Relaxed structures: ScAlO3

In ScAlO3, a fraction x of the Sc atoms was replaced by Y. Every composition used one cell of 20 atoms with 4 of these sites, and the atoms and the lattice relaxed.

ScAlO3 (Pnma), relaxed in HSE06:
{"group": "Pnma", "cell": {"a": 5.212, "b": 7.209, "c": 4.923}, "sites": [["Al", "4a", 0, 0, 0], ["O", "4c", 0.0455, 0.75, 0.1216], ["O", "8d", 0.1949, 0.5623, 0.6919], ["Sc", "4c", 0.0694, 0.25, 0.478]]}

ScAlO3 (Pnma), relaxed in r2SCAN+D3(BJ)-ATM:
{"group": "Pnma", "cell": {"a": 5.215, "b": 7.193, "c": 4.919}, "sites": [["Al", "4a", 0, 0, 0], ["O", "4c", 0.0444, 0.75, 0.1207], ["O", "8d", 0.1946, 0.5616, 0.6912], ["Sc", "4c", 0.0698, 0.25, 0.4784]]}

YSc3Al4O12 (Pm), relaxed in PBEsol:
{"group": "Pm", "cell": {"a": 4.979, "b": 7.253, "c": 5.258, "beta": 90.25}, "sites": [["Al", "2c", 0.5019, 0.2538, 0.5003], ["Al", "2c", 0.9985, 0.2543, 0.9986], ["O", "1a", 0.0915, 0, 0.9556], ["O", "1a", 0.3782, 0, 0.4743], ["O", "1b", 0.6215, 0.5, 0.5411], ["O", "1b", 0.8785, 0.5, 0.0481], ["O", "2c", 0.1972, 0.3155, 0.6975], ["O", "2c", 0.3095, 0.3111, 0.1931], ["O", "2c", 0.699, 0.1996, 0.7962], ["O", "2c", 0.8124, 0.1923, 0.3093], ["Sc", "1a", 0.9768, 0, 0.5682], ["Sc", "1b", 0.0189, 0.5, 0.4329], ["Sc", "1b", 0.4796, 0.5, 0.927], ["Y", "1a", 0.5181, 0, 0.0627]]}

YSc3Al4O12 (Pm), relaxed in r2SCAN:
{"group": "Pm", "cell": {"a": 4.991, "b": 7.259, "c": 5.26, "beta": 90.29}, "sites": [["Al", "2c", 0.5021, 0.2539, 0.5004], ["Al", "2c", 0.9984, 0.2543, 0.9986], ["O", "1a", 0.0892, 0, 0.9565], ["O", "1a", 0.3807, 0, 0.4757], ["O", "1b", 0.6191, 0.5, 0.5396], ["O", "1b", 0.8809, 0.5, 0.0468], ["O", "2c", 0.198, 0.3143, 0.6981], ["O", "2c", 0.3085, 0.3101, 0.1939], ["O", "2c", 0.6997, 0.201, 0.7959], ["O", "2c", 0.8116, 0.1934, 0.3089], ["Sc", "1a", 0.978, 0, 0.5672], ["Sc", "1b", 0.0181, 0.5, 0.4337], ["Sc", "1b", 0.4804, 0.5, 0.9279], ["Y", "1a", 0.5172, 0, 0.0611]]}

YSc3Al4O12 (Pm), relaxed in r2SCAN+D3(BJ)-ATM:
{"group": "Pm", "cell": {"a": 4.981, "b": 7.242, "c": 5.251, "beta": 90.27}, "sites": [["Al", "2c", 0.502, 0.2538, 0.5003], ["Al", "2c", 0.9984, 0.2543, 0.9987], ["O", "1a", 0.0891, 0, 0.9568], ["O", "1a", 0.3808, 0, 0.4758], ["O", "1b", 0.619, 0.5, 0.5394], ["O", "1b", 0.8809, 0.5, 0.0467], ["O", "2c", 0.1977, 0.3142, 0.698], ["O", "2c", 0.3088, 0.3101, 0.1938], ["O", "2c", 0.6995, 0.2012, 0.796], ["O", "2c", 0.8119, 0.1935, 0.3089], ["Sc", "1a", 0.978, 0, 0.5674], ["Sc", "1b", 0.0181, 0.5, 0.4336], ["Sc", "1b", 0.4805, 0.5, 0.9277], ["Y", "1a", 0.5171, 0, 0.0611]]}

YScAl2O6 (Pmn21), relaxed in PBEsol:
{"group": "Pmn2_1", "cell": {"a": 7.285, "b": 5.293, "c": 5.044}, "sites": [["Al", "4b", 0.2495, 0.2482, 0.5003], ["O", "2a", 0, 0.2784, 0.3785], ["O", "2a", 0, 0.7906, 0.0915], ["O", "4b", 0.1931, 0.442, 0.8104], ["O", "4b", 0.1958, 0.9599, 0.7076], ["Sc", "2a", 0, 0.1797, 0.9774], ["Y", "2a", 0, 0.6914, 0.5159]]}

YScAl2O6 (Pmn21), relaxed in r2SCAN:
{"group": "Pmn2_1", "cell": {"a": 7.292, "b": 5.295, "c": 5.058}, "sites": [["Al", "4b", 0.2495, 0.2482, 0.5003], ["O", "2a", 0, 0.2771, 0.3812], ["O", "2a", 0, 0.7895, 0.0889], ["O", "4b", 0.1941, 0.4429, 0.8095], ["O", "4b", 0.1974, 0.9605, 0.7085], ["Sc", "2a", 0, 0.1806, 0.9785], ["Y", "2a", 0, 0.6932, 0.5148]]}

YScAl2O6 (Pmn21), relaxed in r2SCAN+D3(BJ)-ATM:
{"group": "Pmn2_1", "cell": {"a": 7.277, "b": 5.285, "c": 5.048}, "sites": [["Al", "4b", 0.2495, 0.2484, 0.5003], ["O", "2a", 0, 0.277, 0.3813], ["O", "2a", 0, 0.7892, 0.0887], ["O", "4b", 0.1941, 0.4428, 0.8097], ["O", "4b", 0.1976, 0.9604, 0.7083], ["Sc", "2a", 0, 0.1806, 0.9787], ["Y", "2a", 0, 0.6933, 0.5148]]}

Y3ScAl4O12 (Pm), relaxed in PBEsol:
{"group": "Pm", "cell": {"a": 5.102, "b": 7.33, "c": 5.313, "beta": 90.26}, "sites": [["Al", "2c", 0.0022, 0.247, 0.9991], ["Al", "2c", 0.4981, 0.2464, 0.501], ["O", "1a", 0.0889, 0, 0.9563], ["O", "1a", 0.3822, 0, 0.4761], ["O", "1b", 0.5885, 0.5, 0.5197], ["O", "1b", 0.9105, 0.5, 0.0273], ["O", "2c", 0.2039, 0.2982, 0.705], ["O", "2c", 0.3019, 0.2944, 0.2007], ["O", "2c", 0.7053, 0.1998, 0.7932], ["O", "2c", 0.8054, 0.1916, 0.3061], ["Sc", "1a", 0.9831, 0, 0.567], ["Y", "1a", 0.514, 0, 0.0593], ["Y", "1b", 0.0153, 0.5, 0.4441], ["Y", "1b", 0.4839, 0.5, 0.9399]]}

Y3ScAl4O12 (Pm), relaxed in r2SCAN:
{"group": "Pm", "cell": {"a": 5.118, "b": 7.342, "c": 5.313, "beta": 90.31}, "sites": [["Al", "2c", 0.0024, 0.2469, 0.9991], ["Al", "2c", 0.498, 0.2464, 0.501], ["O", "1a", 0.0862, 0, 0.9574], ["O", "1a", 0.3852, 0, 0.4777], ["O", "1b", 0.5857, 0.5, 0.5183], ["O", "1b", 0.9133, 0.5, 0.0261], ["O", "2c", 0.205, 0.2966, 0.7058], ["O", "2c", 0.3006, 0.293, 0.2016], ["O", "2c", 0.7065, 0.2014, 0.7922], ["O", "2c", 0.8042, 0.1928, 0.3049], ["Sc", "1a", 0.9844, 0, 0.5658], ["Y", "1a", 0.5131, 0, 0.057], ["Y", "1b", 0.0139, 0.5, 0.4463], ["Y", "1b", 0.4849, 0.5, 0.9422]]}

Y3ScAl4O12 (Pm), relaxed in r2SCAN+D3(BJ)-ATM:
{"group": "Pm", "cell": {"a": 5.108, "b": 7.327, "c": 5.301, "beta": 90.3}, "sites": [["Al", "2c", 0.0023, 0.2469, 0.9992], ["Al", "2c", 0.498, 0.2464, 0.5009], ["O", "1a", 0.086, 0, 0.9577], ["O", "1a", 0.3854, 0, 0.4779], ["O", "1b", 0.5855, 0.5, 0.5179], ["O", "1b", 0.9134, 0.5, 0.0259], ["O", "2c", 0.205, 0.2964, 0.7059], ["O", "2c", 0.3007, 0.2929, 0.2017], ["O", "2c", 0.7065, 0.2015, 0.7921], ["O", "2c", 0.8043, 0.1928, 0.3049], ["Sc", "1a", 0.9844, 0, 0.5657], ["Y", "1a", 0.513, 0, 0.0567], ["Y", "1b", 0.0139, 0.5, 0.4466], ["Y", "1b", 0.4849, 0.5, 0.9423]]}

YAlO3 (Pnma), relaxed in HSE06:
{"group": "Pnma", "cell": {"a": 5.328, "b": 7.36, "c": 5.166}, "sites": [["Al", "4a", 0, 0, 0], ["O", "4c", 0.0231, 0.75, 0.0856], ["O", "8d", 0.2055, 0.5451, 0.7053], ["Y", "4c", 0.0549, 0.25, 0.4872]]}

YAlO3 (Pnma), relaxed in r2SCAN+D3(BJ)-ATM:
{"group": "Pnma", "cell": {"a": 5.313, "b": 7.364, "c": 5.171}, "sites": [["Al", "4a", 0, 0, 0], ["O", "4c", 0.0214, 0.75, 0.0838], ["O", "8d", 0.2067, 0.5442, 0.7064], ["Y", "4c", 0.0524, 0.25, 0.488]]}
